Relaxed structures: TaMo3

In TaMo3, every Ta atom was replaced by Ti or Nb. Each began in the structure of TaMo3, and the atoms and the lattice relaxed within its symmetry.

TaMo3 (R-3m), relaxed in r2SCAN (VASP):
{"group": "R-3m", "cell": {"a": 8.982, "c": 2.781}, "sites": [["Mo", "9e", 0, 0.5, 0], ["Ta", "3a", 0, 0, 0]]}

TaMo3 (R-3m), relaxed in PBE (CP2K):
{"group": "R-3m", "cell": {"a": 9.027, "c": 2.787}, "sites": [["Mo", "9e", 0, 0.5, 0], ["Ta", "3a", 0, 0, 0]]}

NbMo3 (R-3m), relaxed in PBE (CP2K):
{"group": "R-3m", "cell": {"a": 9.056, "c": 2.776}, "sites": [["Mo", "9e", 0, 0.5, 0], ["Nb", "3a", 0, 0, 0]]}
